Relaxed structures: RuO2

Biaxial strain was applied to RuO2 in the (110) plane. Positive strain is tensile. The atoms and the rest of the lattice relaxed, so that the only stress is the imposed one.

RuO2 (P42/mnm), +1% biaxial strain in the (110) plane, relaxed in LDA (VASP):
{"group": "Cmmm", "cell": {"a": 6.236, "b": 6.331, "c": 3.111}, "sites": [["O", "4g", 0.1926, 0.5, 0], ["O", "4j", 0, 0.1933, 0.5], ["Ru", "2a", 0, 0, 0], ["Ru", "2c", 0, 0.5, 0.5]]}

RuO2 (P42/mnm), +1% biaxial strain in the (110) plane, relaxed in r2SCAN+SOC (our DFT code):
{"group": "Cmmm", "cell": {"a": 6.306, "b": 6.399, "c": 3.139}, "sites": [["O", "4g", 0.1938, 0.5, 0], ["O", "4j", 0, 0.1944, 0.5], ["Ru", "2a", 0, 0, 0], ["Ru", "2c", 0, 0.5, 0.5]]}

RuO2 (P42/mnm), +2% biaxial strain in the (110) plane, relaxed in r2SCAN (our DFT code):
{"group": "Cmmm", "cell": {"a": 6.275, "b": 6.461, "c": 3.17}, "sites": [["O", "4g", 0.1931, 0.5, 0], ["O", "4j", 0, 0.1942, 0.5], ["Ru", "2a", 0, 0, 0], ["Ru", "2c", 0, 0.5, 0.5]]}

RuO2 (P42/mnm), +2% biaxial strain in the (110) plane, relaxed in PBEsol (our DFT code):
{"group": "Cmmm", "cell": {"a": 6.255, "b": 6.443, "c": 3.153}, "sites": [["O", "4g", 0.1921, 0.5, 0], ["O", "4j", 0, 0.1933, 0.5], ["Ru", "2a", 0, 0, 0], ["Ru", "2c", 0, 0.5, 0.5]]}

RuO2 (P42/mnm), +2% biaxial strain in the (110) plane, relaxed in LDA (VASP):
{"group": "Cmmm", "cell": {"a": 6.206, "b": 6.394, "c": 3.142}, "sites": [["O", "4g", 0.1917, 0.5, 0], ["O", "4j", 0, 0.193, 0.5], ["Ru", "2a", 0, 0, 0], ["Ru", "2c", 0, 0.5, 0.5]]}

RuO2 (P42/mnm), +2% biaxial strain in the (110) plane, relaxed in r2SCAN+SOC (our DFT code):
{"group": "Cmmm", "cell": {"a": 6.277, "b": 6.463, "c": 3.17}, "sites": [["O", "4g", 0.193, 0.5, 0], ["O", "4j", 0, 0.1942, 0.5], ["Ru", "2a", 0, 0, 0], ["Ru", "2c", 0, 0.5, 0.5]]}

RuO2 (P42/mnm), +3% biaxial strain in the (110) plane, relaxed in r2SCAN (our DFT code):
{"group": "Cmmm", "cell": {"a": 6.248, "b": 6.525, "c": 3.201}, "sites": [["O", "4g", 0.1924, 0.5, 0], ["O", "4j", 0, 0.194, 0.5], ["Ru", "2a", 0, 0, 0], ["Ru", "2c", 0, 0.5, 0.5]]}

RuO2 (P42/mnm), +3% biaxial strain in the (110) plane, relaxed in PBEsol (our DFT code):
{"group": "Cmmm", "cell": {"a": 6.226, "b": 6.506, "c": 3.184}, "sites": [["O", "4g", 0.1913, 0.5, 0], ["O", "4j", 0, 0.1929, 0.5], ["Ru", "2a", 0, 0, 0], ["Ru", "2c", 0, 0.5, 0.5]]}

RuO2 (P42/mnm), +3% biaxial strain in the (110) plane, relaxed in LDA (VASP):
{"group": "Cmmm", "cell": {"a": 6.177, "b": 6.456, "c": 3.172}, "sites": [["O", "4g", 0.1908, 0.5, 0], ["O", "4j", 0, 0.1927, 0.5], ["Ru", "2a", 0, 0, 0], ["Ru", "2c", 0, 0.5, 0.5]]}

RuO2 (P42/mnm), +3% biaxial strain in the (110) plane, relaxed in r2SCAN+SOC (our DFT code):
{"group": "Cmmm", "cell": {"a": 6.249, "b": 6.526, "c": 3.201}, "sites": [["O", "4g", 0.1923, 0.5, 0], ["O", "4j", 0, 0.1939, 0.5], ["Ru", "2a", 0, 0, 0], ["Ru", "2c", 0, 0.5, 0.5]]}

RuO2 (P42/mnm), +3% biaxial strain in the (110) plane, other dimensions held, relaxed in r2SCAN (our DFT code):
{"group": "Cmmm", "cell": {"a": 6.335, "b": 6.525, "c": 3.201}, "sites": [["O", "4g", 0.1931, 0.5, 0], ["O", "4j", 0, 0.194, 0.5], ["Ru", "2a", 0, 0, 0], ["Ru", "2c", 0, 0.5, 0.5]]}

RuO2 (P42/mnm), +3% biaxial strain in the (110) plane, other dimensions held, relaxed in PBEsol (our DFT code):
{"group": "Cmmm", "cell": {"a": 6.316, "b": 6.506, "c": 3.184}, "sites": [["O", "4g", 0.1919, 0.5, 0], ["O", "4j", 0, 0.1928, 0.5], ["Ru", "2a", 0, 0, 0], ["Ru", "2c", 0, 0.5, 0.5]]}

RuO2 (P42/mnm), +3% biaxial strain in the (110) plane, other dimensions held, relaxed in LDA (VASP):
{"group": "Cmmm", "cell": {"a": 6.268, "b": 6.456, "c": 3.172}, "sites": [["O", "4g", 0.1916, 0.5, 0], ["O", "4j", 0, 0.1926, 0.5], ["Ru", "2a", 0, 0, 0], ["Ru", "2c", 0, 0.5, 0.5]]}

RuO2 (P42/mnm), +3% biaxial strain in the (110) plane, other dimensions held, relaxed in r2SCAN+SOC (our DFT code):
{"group": "Cmmm", "cell": {"a": 6.336, "b": 6.526, "c": 3.201}, "sites": [["O", "4g", 0.193, 0.5, 0], ["O", "4j", 0, 0.1939, 0.5], ["Ru", "2a", 0, 0, 0], ["Ru", "2c", 0, 0.5, 0.5]]}
